Computed properties of Nb2WCN2 (Amm2)

The starting structure is that of NbN (P-6m2), with 1/3 of the N replaced by C and 1/3 of the Nb replaced by W in one ordered arrangement.

How was it computed?
Structure relaxed by PBE in the program VASP. Relaxed separately: the machine-learned potential PET-OMat-S.

Computing times, on virtual CPUs of a shared server
Method | k-points | One run
PBE (VASP) | 13×9×9 | 7.4 min on 1 CPU
PET-OMat-S | n/a | under 1 s on 1 CPU
One run is the wall time to compute the 6-atom cell from scratch, at fixed geometry with those k-points, plus any analysis of its bands, orbitals and charges, which differs between methods.

The density of states is a broadened average over interpolated bands, and can be 20% or more from the value at the Fermi level itself. The formation energy's elemental references include diamond-cubic C.

Where are the atoms?
The crystal is orthorhombic (Amm2). Its primitive cell in JSON:
{"lattice_angstrom": [[2.868, 0.0, 0.0], [0.0, 4.4308, 2.5575], [0.0, -4.4308, 2.5575]], "species": ["C", "N", "N", "Nb", "Nb", "W"], "fractional": [[0.0, 0.3243, 0.3243], [0.0, 0.6734, 0.9997], [0.0, 0.9997, 0.6734], [0.5, 0.6673, 0.3337], [0.5, 0.3337, 0.6673], [0.5, 0.0015, 0.0015]]}

What is known of its stability?
At 0 K, PET-OMat-S finds no imaginary vibration in a supercell of 48 atoms.

What does the calculation predict?
Property | Method and value
Formation energy (eV/atom) | PBE gives −0.768, PET-OMat-S gives −0.739
Volume per atom (Å³) | PBE gives 10.83, PET-OMat-S gives 10.96
Bulk modulus (GPa) | PET-OMat-S gives 332
Density of states at E_F (states/eV per atom) | PBE gives 0.12

It has no band gap in PBE, and the states at the Fermi level are mainly Nb d and W d.